Relaxed structures: LiGaTe2

One point defect at a time was put into LiGaTe2: Ga vacancy; Te vacancy; Te interstitial. The perfect cell has 32 atoms. Its lattice was held, and the atoms relaxed.

LiGaTe2 (P-4m2), relaxed in PBEsol (GPAW):
{"group": "P-4m2", "cell": {"a": 4.24, "c": 6.47}, "sites": [["Ga", "1c", 0.5, 0.5, 0.5], ["Li", "1a", 0, 0, 0], ["Te", "2g", 0, 0.5, 0.2572]]}

A neutral Ga vacancy in LiGaTe2 (P-4m2), 32-atom cell, spin-polarized, relaxed in PBEsol (GPAW):
{"group": "I-42m", "cell": {"a": 11.992, "c": 12.939}, "sites": [["Ga", "2b", 0, 0, 0.5], ["Ga", "4c", 0, 0.5, 0], ["Ga", "8i", 0.248, 0.248, 0.9998], ["Li", "16j", 0.0083, 0.2415, 0.7564], ["Te", "8i", 0.1127, 0.1127, 0.9064], ["Te", "8i", 0.1254, 0.1254, 0.3781], ["Te", "16j", 0.1241, 0.3747, 0.1235]]}

A neutral Te vacancy in LiGaTe2 (P-4m2), 32-atom cell, relaxed in PBEsol (GPAW):
{"group": "Fmm2", "cell": {"a": 16.96, "b": 16.96, "c": 12.939}, "sites": [["Ga", "8d", 0.0861, 0, 0.6292], ["Ga", "8d", 0.1352, 0, 0.1148], ["Ga", "16e", 0.1263, 0.2451, 0.6267], ["Li", "8c", 0, 0.123, 0.359], ["Li", "8c", 0, 0.1354, 0.8844], ["Li", "16e", 0.249, 0.1199, 0.3778], ["Te", "4a", 0, 0, 0.9995], ["Te", "8b", 0.25, 0.25, 0.0023], ["Te", "8c", 0, 0.2356, 0.5067], ["Te", "8d", 0.2263, 0, 0.5107], ["Te", "16e", 0.1219, 0.1233, 0.7517], ["Te", "16e", 0.1286, 0.1245, 0.2394]]}

A neutral Te interstitial in LiGaTe2 (P-4m2), 32-atom cell, relaxed in PBEsol (GPAW):
{"group": "Fmm2", "cell": {"a": 16.96, "b": 16.96, "c": 12.939}, "sites": [["Ga", "8c", 0, 0.1138, 0.3576], ["Ga", "8c", 0, 0.1485, 0.8558], ["Ga", "16e", 0.2493, 0.1268, 0.8774], ["Li", "8d", 0.125, 0, 0.6209], ["Li", "8d", 0.127, 0, 0.1205], ["Li", "16e", 0.1208, 0.247, 0.118], ["Te", "4a", 0, 0, 0.4907], ["Te", "8b", 0.25, 0.25, 0.0003], ["Te", "8c", 0, 0.0817, 0.0352], ["Te", "8c", 0, 0.2303, 0.4851], ["Te", "8d", 0.2477, 0, 0.9948], ["Te", "16e", 0.1278, 0.1279, 0.7474], ["Te", "16e", 0.131, 0.1233, 0.2494]]}
